Relaxed structures: CH

Shear strain was applied to CH between [11-20] and [1-100]. The strain is the decrease of the right angle between them, in hundredths of a radian. Only the atoms relaxed in the strained cells.

CH (P-3m1), relaxed in PBE+D3(BJ) (VASP):
{"group": "P-3m1", "cell": {"a": 2.531, "c": 4.56}, "sites": [["C", "2d", "1/3", "2/3", 0.5503], ["H", "2d", "1/3", "2/3", 0.7936]]}

CH (P-3m1), +1.5% shear strain between [11-20] and [1-100], relaxed in PBE+D3(BJ) (VASP):
{"group": "P-1", "cell": {"a": 2.515, "b": 2.531, "c": 4.561, "alpha": 90.0, "beta": 90.0, "gamma": 119.35}, "sites": [["C", "2i", 0.3333, 0.6671, 0.4497], ["H", "2i", 0.3333, 0.6676, 0.2065]]}

CH (P-3m1), +3% shear strain between [11-20] and [1-100], relaxed in PBE+D3(BJ) (VASP):
{"group": "P-1", "cell": {"a": 2.499, "b": 2.532, "c": 4.561, "alpha": 90.0, "beta": 90.0, "gamma": 118.71}, "sites": [["C", "2i", 0.3332, 0.6676, 0.4497], ["H", "2i", 0.3332, 0.6685, 0.2065]]}

CH (P-3m1), +4.5% shear strain between [11-20] and [1-100], relaxed in PBE+D3(BJ) (VASP):
{"group": "P-1", "cell": {"a": 2.482, "b": 2.532, "c": 4.561, "alpha": 90.0, "beta": 90.0, "gamma": 118.05}, "sites": [["C", "2i", 0.3331, 0.668, 0.4496], ["H", "2i", 0.3331, 0.6693, 0.2065]]}
